Relaxed structures: Cd4Se3Te

One point defect at a time was put into Cd4Se3Te: Te-on-Se antisite (site 2 of 2); Te vacancy. The perfect cell has 32 atoms. Its lattice was held, and the atoms relaxed.

Cd4Se3Te (P-4m2), relaxed in HSE06:
{"group": "P-4m2", "cell": {"a": 4.426, "c": 12.453}, "sites": [["Cd", "2g", 0, 0.5, 0.12], ["Cd", "2g", 0, 0.5, 0.6388], ["Se", "1a", 0, 0, 0], ["Se", "2f", 0.5, 0.5, 0.2403], ["Te", "1d", 0, 0, 0.5]]}

Cd4Se3Te (P-4m2), relaxed in r2SCAN+D3(BJ)-ATM:
{"group": "P-4m2", "cell": {"a": 4.404, "c": 12.359}, "sites": [["Cd", "2g", 0, 0.5, 0.1198], ["Cd", "2g", 0, 0.5, 0.6393], ["Se", "1a", 0, 0, 0], ["Se", "2f", 0.5, 0.5, 0.2399], ["Te", "1d", 0, 0, 0.5]]}

A neutral Te-on-Se antisite (site 2 of 2) in Cd4Se3Te (P-4m2), 32-atom cell, relaxed in HSE06:
{"group": "I-4m2", "cell": {"a": 8.853, "c": 24.907}, "sites": [["Cd", "8i", 0, 0.2467, 0.8175], ["Cd", "8i", 0, 0.2492, 0.0598], ["Cd", "8i", 0, 0.2521, 0.3201], ["Cd", "8i", 0, 0.2604, 0.5636], ["Se", "2a", 0, 0, 0], ["Se", "4f", 0, 0.5, 0.0003], ["Se", "16j", 0.2469, 0.2473, 0.1214], ["Te", "2b", 0, 0, 0.5], ["Te", "2c", 0, 0.5, 0.25], ["Te", "2d", 0, 0.5, 0.75], ["Te", "4e", 0, 0, 0.2524]]}

A neutral Te-on-Se antisite (site 2 of 2) in Cd4Se3Te (P-4m2), 32-atom cell, relaxed in PBEsol:
{"group": "I-4m2", "cell": {"a": 8.764, "c": 24.624}, "sites": [["Cd", "8i", 0, 0.2465, 0.3174], ["Cd", "8i", 0, 0.2492, 0.5597], ["Cd", "8i", 0, 0.2524, 0.8203], ["Cd", "8i", 0, 0.2605, 0.0637], ["Se", "2b", 0, 0, 0.5], ["Se", "4f", 0, 0.5, 0.5003], ["Se", "16j", 0.2467, 0.2471, 0.6214], ["Te", "2a", 0, 0, 0], ["Te", "2c", 0, 0.5, 0.25], ["Te", "2d", 0, 0.5, 0.75], ["Te", "4e", 0, 0, 0.2473]]}

A neutral Te-on-Se antisite (site 2 of 2) in Cd4Se3Te (P-4m2), 32-atom cell, relaxed in r2SCAN:
{"group": "I-4m2", "cell": {"a": 8.846, "c": 24.831}, "sites": [["Cd", "8i", 0, 0.2463, 0.3175], ["Cd", "8i", 0, 0.2492, 0.5597], ["Cd", "8i", 0, 0.2525, 0.8205], ["Cd", "8i", 0, 0.2606, 0.0638], ["Se", "2b", 0, 0, 0.5], ["Se", "4f", 0, 0.5, 0.5003], ["Se", "16j", 0.2466, 0.247, 0.6212], ["Te", "2a", 0, 0, 0], ["Te", "2c", 0, 0.5, 0.25], ["Te", "2d", 0, 0.5, 0.75], ["Te", "4e", 0, 0, 0.2472]]}

A neutral Te-on-Se antisite (site 2 of 2) in Cd4Se3Te (P-4m2), 32-atom cell, relaxed in r2SCAN+D3(BJ)-ATM:
{"group": "I-4m2", "cell": {"a": 8.809, "c": 24.717}, "sites": [["Cd", "8i", 0, 0.2462, 0.8175], ["Cd", "8i", 0, 0.2492, 0.0596], ["Cd", "8i", 0, 0.2527, 0.3206], ["Cd", "8i", 0, 0.2607, 0.5638], ["Se", "2a", 0, 0, 0], ["Se", "4f", 0, 0.5, 0.0003], ["Se", "16j", 0.2465, 0.2469, 0.1212], ["Te", "2b", 0, 0, 0.5], ["Te", "2c", 0, 0.5, 0.25], ["Te", "2d", 0, 0.5, 0.75], ["Te", "4e", 0, 0, 0.2529]]}

A neutral Te vacancy in Cd4Se3Te (P-4m2), 32-atom cell, relaxed in HSE06:
31
Lattice="0 8.8528 0 -8.8528 0 0 4.4264 4.4264 12.4535" pbc="T T T"
Se -4.439 4.513 0.157
Cd -0.013 2.238 1.433
Cd -0.013 6.677 1.55
Cd -4.439 2.199 1.572
Cd -4.439 6.792 1.683
Se -6.708 2.262 3.039
Se -2.171 2.262 3.039
Se -6.721 6.854 3.152
Se -2.158 6.854 3.152
Cd -6.634 4.541 4.476
Cd -2.245 4.541 4.476
Cd -7.087 9.072 4.818
Cd -1.792 9.072 4.818
Te -4.439 8.886 6.136
Te -4.439 4.395 6.244
Te -0.013 4.363 6.203
Cd -0.013 10.495 7.229
Cd -4.439 6.679 7.868
Cd -4.439 10.982 8.011
Cd -0.013 6.186 8.277
Se -2.072 10.977 9.259
Se 2.046 10.977 9.259
Se -2.262 6.65 9.504
Se 2.236 6.65 9.504
Cd -2.211 4.294 10.877
Cd 2.184 4.294 10.877
Cd -2.163 8.944 10.986
Cd 2.137 8.944 10.986
Se -4.439 4.401 12.377
Se -0.013 4.444 12.439
Se 4.413 8.92 12.433

A neutral Te vacancy in Cd4Se3Te (P-4m2), 32-atom cell, relaxed in PBEsol:
31
Lattice="0 8.7641 0 -8.7641 0 0 4.382 4.382 12.3118" pbc="T T T"
Se -4.395 4.473 0.189
Cd -0.013 2.204 1.399
Cd -0.013 6.608 1.54
Cd -4.395 2.162 1.573
Cd -4.395 6.74 1.693
Se -6.652 2.229 3.011
Se -2.138 2.229 3.011
Se -6.662 6.815 3.139
Se -2.128 6.815 3.139
Cd -6.566 4.501 4.414
Cd -2.224 4.501 4.414
Cd -1.687 9 4.811
Cd 1.661 9 4.811
Te -4.395 8.798 6.011
Te -0.013 4.301 6.13
Te -4.395 4.337 6.174
Cd -0.013 10.379 7.149
Cd -4.395 6.628 7.75
Cd -4.395 10.839 7.907
Cd -0.013 6.115 8.19
Se -2.033 10.853 9.129
Se 2.007 10.853 9.129
Se -2.252 6.595 9.393
Se 2.226 6.595 9.393
Cd -2.181 4.25 10.729
Cd 2.155 4.25 10.729
Cd -2.13 8.857 10.871
Cd 2.104 8.857 10.871
Se -4.395 13.108 12.214
Se -0.013 4.397 12.291
Se 4.369 8.834 12.288

A neutral Te vacancy in Cd4Se3Te (P-4m2), 32-atom cell, relaxed in r2SCAN:
31
Lattice="0 8.8456 0 -8.8456 0 0 4.4228 4.4228 12.4156" pbc="T T T"
Se -4.436 4.514 0.186
Cd -0.013 2.227 1.412
Cd -0.013 6.67 1.547
Cd -4.436 2.183 1.582
Cd -4.436 6.802 1.699
Se -6.712 2.249 3.031
Se -2.16 2.249 3.031
Se -6.723 6.869 3.154
Se -2.149 6.869 3.154
Cd -6.625 4.54 4.447
Cd -2.247 4.54 4.447
Cd -1.724 9.075 4.839
Cd 1.698 9.075 4.839
Te -4.436 8.881 6.082
Te -4.436 4.386 6.226
Te -0.013 4.353 6.18
Cd -0.013 10.475 7.203
Cd -4.436 6.688 7.83
Cd -4.436 10.952 7.982
Cd -0.013 6.169 8.263
Se -2.057 10.959 9.217
Se 2.031 10.959 9.217
Se -2.264 6.655 9.476
Se 2.238 6.655 9.476
Cd -2.205 4.288 10.828
Cd 2.179 4.288 10.828
Cd -2.15 8.94 10.963
Cd 2.124 8.94 10.963
Se -4.436 13.234 12.321
Se -0.013 4.44 12.394
Se 4.41 8.916 12.39

A neutral Te vacancy in Cd4Se3Te (P-4m2), 32-atom cell, relaxed in r2SCAN+D3(BJ)-ATM:
31
Lattice="0 8.809 0 -8.809 0 0 4.4045 4.4045 12.3585" pbc="T T T"
Se -4.417 4.497 0.204
Cd -0.013 2.211 1.401
Cd -0.013 6.644 1.538
Cd -4.417 2.166 1.585
Cd -4.417 6.784 1.704
Se -6.688 2.227 3.023
Se -2.147 2.227 3.023
Se -6.699 6.848 3.147
Se -2.136 6.848 3.147
Cd -6.597 4.517 4.421
Cd -2.237 4.517 4.421
Cd -1.69 9.031 4.837
Cd 1.664 9.031 4.837
Te -4.417 8.846 6.035
Te -0.013 4.328 6.151
Te -4.417 4.368 6.198
Cd -0.013 10.421 7.179
Cd -4.417 6.67 7.789
Cd -4.417 10.901 7.941
Cd -0.013 6.165 8.203
Se -2.042 10.909 9.168
Se 2.016 10.909 9.168
Se -2.254 6.638 9.428
Se 2.228 6.638 9.428
Cd -2.191 4.274 10.765
Cd 2.165 4.274 10.765
Cd -2.135 8.905 10.921
Cd 2.109 8.905 10.921
Se -4.417 4.368 12.251
Se -0.013 4.422 12.334
Se 4.391 8.879 12.334
